Relaxed structures: MgTiO3

In MgTiO3, every Ti atom was replaced by Ge or Zr. Each began in the structure of MgTiO3, and the atoms and the lattice relaxed within its symmetry.

MgZrO3 (P4mm), held on the lattice of MgTiO3, relaxed in PBE+D3(BJ) (VASP):
{"group": "P4mm", "cell": {"a": 3.7, "c": 4.551}, "sites": [["Mg", "1b", 0.5, 0.5, 0.7568], ["O", "1a", 0, 0, 0.5482], ["O", "2c", 0, 0.5, 0.9633], ["Zr", "1a", 0, 0, 0.1285]]}
